Relaxed structures: Au2Cu5

Films of Au2Cu5 with (100) faces were cut to different thicknesses. Each has the bulk's composition, and bare surfaces. Indices refer to the conventional cell of the ordered crystal (C2/m). On the cubic axes of the simpler crystal in which Cu and Au aren't told apart, (100) is of the type {221}. The in-plane lattice was held at the bulk's, and all atoms relaxed.

The (100) surface of Au2Cu5 (C2/m), 4.4 Å film, relaxed in PBEsol (VASP):
7
Lattice="2.7184 0 0 0 7.7805 0 0 0 16.7981" pbc="T T F"
Au 0 5.018 6.616
Cu 1.359 7.182 7.263
Cu 0 1.471 7.754
Cu 1.359 3.703 8.399
Cu 0 5.936 9.045
Cu 1.359 0.224 9.535
Au 0 2.389 10.182

The (100) surface of Au2Cu5 (C2/m), 8.7 Å film, relaxed in PBEsol (VASP):
14
Lattice="2.7184 0 0 0 7.7805 0 0 0 21.1689" pbc="T T F"
Au 0 5.058 6.666
Cu 1.359 7.244 7.28
Cu 0 1.462 7.855
Cu 1.359 3.598 8.334
Cu 0 6.046 9.027
Cu 1.359 0.248 9.661
Au 0 2.41 10.293
Au 1.359 4.809 10.875
Cu 0 6.972 11.508
Cu 1.359 1.174 12.142
Cu 0 3.622 12.835
Cu 1.359 5.758 13.314
Cu 0 7.756 13.889
Au 1.359 2.162 14.503

The (100) surface of Au2Cu5 (C2/m), 13.1 Å film, relaxed in PBEsol (VASP):
21
Lattice="2.7184 0 0 0 7.7805 0 0 0 25.5396" pbc="T T F"
Au 0 5.103 6.668
Cu 1.359 7.287 7.292
Cu 0 1.51 7.861
Cu 1.359 3.658 8.358
Cu 0 6.086 9.036
Cu 1.359 0.288 9.671
Au 0 2.441 10.308
Au 1.359 4.864 10.894
Cu 0 7.036 11.538
Cu 1.359 1.228 12.217
Cu 0 3.516 12.77
Cu 1.359 5.805 13.323
Cu 0 7.777 14.002
Au 1.359 2.169 14.646
Au 0 4.592 15.232
Cu 1.359 6.745 15.868
Cu 0 0.947 16.504
Cu 1.359 3.375 17.181
Cu 0 5.523 17.679
Cu 1.359 7.526 18.247
Au 0 1.93 18.872
